Relaxed structures: Pb2SnZnS4

In Pb2SnZnS4, every S atom was replaced by Se or Te. Each began in the structure of Pb2SnZnS4, and the atoms and the lattice relaxed within its symmetry.

Pb2SnZnS4 (P4/mmm), unstable to distortion according to a learned potential, relaxed in PBEsol (VASP):
{"group": "P4/mmm", "cell": {"a": 4.059, "c": 11.305}, "sites": [["Pb", "2g", 0, 0, 0.263], ["S", "1a", 0, 0, 0], ["S", "1b", 0, 0, 0.5], ["S", "2h", 0.5, 0.5, 0.2848], ["Sn", "1c", 0.5, 0.5, 0], ["Zn", "1d", 0.5, 0.5, 0.5]]}

Pb2SnZnS4 (P4/mmm), unstable to distortion according to a learned potential, relaxed in SOGGA (VASP):
{"group": "P4/mmm", "cell": {"a": 4.036, "c": 11.243}, "sites": [["Pb", "2g", 0, 0, 0.2623], ["S", "1a", 0, 0, 0], ["S", "1b", 0, 0, 0.5], ["S", "2h", 0.5, 0.5, 0.284], ["Sn", "1c", 0.5, 0.5, 0], ["Zn", "1d", 0.5, 0.5, 0.5]]}

Pb2SnZnS4 (P4/mmm), unstable to distortion according to a learned potential, relaxed in rSCAN (VASP):
{"group": "P4/mmm", "cell": {"a": 4.098, "c": 11.453}, "sites": [["Pb", "2g", 0, 0, 0.2655], ["S", "1a", 0, 0, 0], ["S", "1b", 0, 0, 0.5], ["S", "2h", 0.5, 0.5, 0.2882], ["Sn", "1c", 0.5, 0.5, 0], ["Zn", "1d", 0.5, 0.5, 0.5]]}

Pb2SnZnSe4 (P4/mmm), unstable to distortion according to a learned potential, relaxed in PBEsol (VASP):
{"group": "P4/mmm", "cell": {"a": 4.205, "c": 11.686}, "sites": [["Pb", "2g", 0, 0, 0.2588], ["Se", "1a", 0, 0, 0], ["Se", "1b", 0, 0, 0.5], ["Se", "2h", 0.5, 0.5, 0.2765], ["Sn", "1c", 0.5, 0.5, 0], ["Zn", "1d", 0.5, 0.5, 0.5]]}

Pb2SnZnSe4 (P4/mmm), unstable to distortion according to a learned potential, relaxed in rSCAN (VASP):
{"group": "P4/mmm", "cell": {"a": 4.25, "c": 11.81}, "sites": [["Pb", "2g", 0, 0, 0.261], ["Se", "1a", 0, 0, 0], ["Se", "1b", 0, 0, 0.5], ["Se", "2h", 0.5, 0.5, 0.2797], ["Sn", "1c", 0.5, 0.5, 0], ["Zn", "1d", 0.5, 0.5, 0.5]]}

Pb2SnZnTe4 (P4/mmm), unstable to distortion according to a learned potential, relaxed in rSCAN (VASP):
{"group": "P4/mmm", "cell": {"a": 4.508, "c": 12.545}, "sites": [["Pb", "2g", 0, 0, 0.2564], ["Sn", "1c", 0.5, 0.5, 0], ["Te", "1a", 0, 0, 0], ["Te", "1b", 0, 0, 0.5], ["Te", "2h", 0.5, 0.5, 0.2709], ["Zn", "1d", 0.5, 0.5, 0.5]]}

Pb2SnZnSe4 (P4/mmm), held on the lattice of Pb2SnZnS4, relaxed in r2SCAN (VASP):
{"group": "P4/mmm", "cell": {"a": 4.106, "c": 11.488}, "sites": [["Pb", "2g", 0, 0, 0.2573], ["Se", "1a", 0, 0, 0], ["Se", "1b", 0, 0, 0.5], ["Se", "2h", 0.5, 0.5, 0.2747], ["Sn", "1c", 0.5, 0.5, 0], ["Zn", "1d", 0.5, 0.5, 0.5]]}

Pb2SnZnSe4 (P4/mmm), held on the lattice of Pb2SnZnS4, relaxed in PBEsol (VASP):
{"group": "P4/mmm", "cell": {"a": 4.057, "c": 11.322}, "sites": [["Pb", "2g", 0, 0, 0.2557], ["Se", "1a", 0, 0, 0], ["Se", "1b", 0, 0, 0.5], ["Se", "2h", 0.5, 0.5, 0.2724], ["Sn", "1c", 0.5, 0.5, 0], ["Zn", "1d", 0.5, 0.5, 0.5]]}

Pb2SnZnSe4 (P4/mmm), held on the lattice of Pb2SnZnS4, relaxed in rSCAN (VASP):
{"group": "P4/mmm", "cell": {"a": 4.096, "c": 11.461}, "sites": [["Pb", "2g", 0, 0, 0.257], ["Se", "1a", 0, 0, 0], ["Se", "1b", 0, 0, 0.5], ["Se", "2h", 0.5, 0.5, 0.2743], ["Sn", "1c", 0.5, 0.5, 0], ["Zn", "1d", 0.5, 0.5, 0.5]]}
